Relaxed structures: Ga2O3

In Ga2O3, one Ga atom in 16 was replaced by B or Re. All runs used one cell of 40 atoms, in which the atoms and the lattice relaxed.

B substituting for Ga in Ga2O3 (R-3c), 1 in 16, relaxed in r2SCAN:
{"group": "R3", "cell": {"a": 9.892, "c": 13.579}, "sites": [["B", "3a", 0, 0, 0.4156], ["Ga", "3a", 0, 0, 0.1547], ["Ga", "3a", 0, 0, 0.6483], ["Ga", "3a", 0, 0, 0.8565], ["Ga", "9b", 0.0015, 0.5054, 0.8541], ["Ga", "9b", 0.0016, 0.5012, 0.1464], ["Ga", "9b", 0.1677, 0.832, 0.6885], ["Ga", "9b", 0.1679, 0.8273, 0.9742], ["O", "9b", 0.0047, 0.3478, 0.2477], ["O", "9b", 0.015, 0.8339, 0.5846], ["O", "9b", 0.018, 0.6782, 0.0788], ["O", "9b", 0.0229, 0.1933, 0.0786], ["O", "9b", 0.1453, 0.0064, 0.4188], ["O", "9b", 0.1543, 0.0005, 0.7505], ["O", "9b", 0.162, 0.1551, 0.2371], ["O", "9b", 0.1673, 0.6835, 0.5824]]}

B substituting for Ga in Ga2O3 (R-3c), 1 in 16, relaxed in PBEsol:
{"group": "R3", "cell": {"a": 9.921, "c": 13.585}, "sites": [["B", "3a", 0, 0, 0.4157], ["Ga", "3a", 0, 0, 0.1541], ["Ga", "3a", 0, 0, 0.6479], ["Ga", "3a", 0, 0, 0.8568], ["Ga", "9b", 0.0013, 0.5055, 0.8543], ["Ga", "9b", 0.0018, 0.5012, 0.1461], ["Ga", "9b", 0.1677, 0.832, 0.6889], ["Ga", "9b", 0.1678, 0.8272, 0.9738], ["O", "9b", 0.0048, 0.3482, 0.2479], ["O", "9b", 0.0154, 0.8339, 0.5847], ["O", "9b", 0.0184, 0.6786, 0.0787], ["O", "9b", 0.0234, 0.1935, 0.0786], ["O", "9b", 0.1455, 0.0068, 0.4188], ["O", "9b", 0.1539, 0.0004, 0.7506], ["O", "9b", 0.1611, 0.1547, 0.2373], ["O", "9b", 0.1672, 0.6838, 0.5824]]}

Re substituting for Ga in Ga2O3 (R-3c), 1 in 16, spin-polarized, relaxed in r2SCAN:
{"group": "R3", "cell": {"a": 10.03, "c": 13.5}, "sites": [["Ga", "3a", 0, 0, 0.1388], ["Ga", "3a", 0, 0, 0.6438], ["Ga", "3a", 0, 0, 0.8542], ["Ga", "9b", 0.0016, 0.5004, 0.3556], ["Ga", "9b", 0.0047, 0.5029, 0.6454], ["Ga", "9b", 0.1661, 0.3356, 0.1894], ["Ga", "9b", 0.1666, 0.8309, 0.4785], ["O", "9b", 0.0002, 0.1511, 0.75], ["O", "9b", 0.0003, 0.652, 0.7494], ["O", "9b", 0.0132, 0.1798, 0.0832], ["O", "9b", 0.015, 0.3348, 0.5851], ["O", "9b", 0.0159, 0.834, 0.5833], ["O", "9b", 0.1571, 0.1555, 0.2483], ["O", "9b", 0.1597, 0.4778, 0.0865], ["O", "9b", 0.1683, 0.6828, 0.583], ["Re", "3a", 0, 0, 0.3498]]}

Re substituting for Ga in Ga2O3 (R-3c), 1 in 16, spin-polarized, relaxed in PBEsol:
{"group": "R3", "cell": {"a": 10.077, "c": 13.514}, "sites": [["Ga", "3a", 0, 0, 0.1371], ["Ga", "3a", 0, 0, 0.6433], ["Ga", "3a", 0, 0, 0.8542], ["Ga", "9b", 0.0023, 0.5012, 0.356], ["Ga", "9b", 0.0062, 0.5032, 0.6447], ["Ga", "9b", 0.1664, 0.8309, 0.4784], ["Ga", "9b", 0.1665, 0.3352, 0.1898], ["O", "9b", 0.0008, 0.6511, 0.7503], ["O", "9b", 0.014, 0.1815, 0.0836], ["O", "9b", 0.0152, 0.334, 0.5845], ["O", "9b", 0.0159, 0.8335, 0.5834], ["O", "9b", 0.1509, 0.0003, 0.75], ["O", "9b", 0.1556, 0.1534, 0.2496], ["O", "9b", 0.1628, 0.4817, 0.0851], ["O", "9b", 0.1688, 0.6836, 0.5834], ["Re", "3a", 0, 0, 0.3492]]}
